Relaxed structures: Pt2Si

Films of Pt2Si were cut with (100) or (101) faces. Each has the bulk's composition, and bare surfaces. The in-plane lattice was held at the bulk's, and all atoms relaxed.

The (101) surface of Pt2Si (I4/mmm), 9.9 Å film, relaxed in PBE:
9
Lattice="4.1139 0.0002 0 -1.9155 3.4771 0 0 0 21.2833" pbc="T T F"
Pt 1.772 3.242 6.757
Si 1.664 0.917 7.264
Pt -0.318 2.091 8.206
Pt 1.728 0.952 9.805
Si -0.283 2.111 10.642
Pt 1.821 3.269 11.478
Pt -0.247 2.13 13.077
Si 1.885 3.305 14.019
Pt 1.777 0.979 14.526
